Relaxed structures: CePbAl2O6

Biaxial strain was applied to CePbAl2O6 in the (0001) plane. Positive strain is tensile. The atoms and the rest of the lattice relaxed, so that the only stress is the imposed one.

CePbAl2O6 (R32), -1.2% biaxial strain in the (0001) plane, relaxed in PBE (VASP):
{"group": "R32", "cell": {"a": 5.338, "c": 13.24}, "sites": [["Al", "6c", 0, 0, 0.2477], ["Ce", "3a", 0, 0, 0], ["O", "9d", 0, 0.5734, 0], ["O", "9e", 0, 0.4601, 0.5], ["Pb", "3b", 0, 0, 0.5]]}

CePbAl2O6 (R32), -2.4% biaxial strain in the (0001) plane, relaxed in PBE (VASP):
{"group": "R32", "cell": {"a": 5.273, "c": 13.329}, "sites": [["Al", "6c", 0, 0, 0.2475], ["Ce", "3a", 0, 0, 0], ["O", "9d", 0, 0.57, 0], ["O", "9e", 0, 0.4635, 0.5], ["Pb", "3b", 0, 0, 0.5]]}

CePbAl2O6 (R32), -3.6% biaxial strain in the (0001) plane, relaxed in PBE (VASP):
{"group": "R32", "cell": {"a": 5.208, "c": 13.422}, "sites": [["Al", "6c", 0, 0, 0.2474], ["Ce", "3a", 0, 0, 0], ["O", "9d", 0, 0.5664, 0], ["O", "9e", 0, 0.4669, 0.5], ["Pb", "3b", 0, 0, 0.5]]}

CePbAl2O6 (R32), -3.6% biaxial strain in the (0001) plane, other dimensions held, relaxed in PBE (VASP):
{"group": "R32", "cell": {"a": 5.208, "c": 13.156}, "sites": [["Al", "6c", 0, 0, 0.2481], ["Ce", "3a", 0, 0, 0], ["O", "9d", 0, 0.5652, 0], ["O", "9e", 0, 0.4655, 0.5], ["Pb", "3b", 0, 0, 0.5]]}
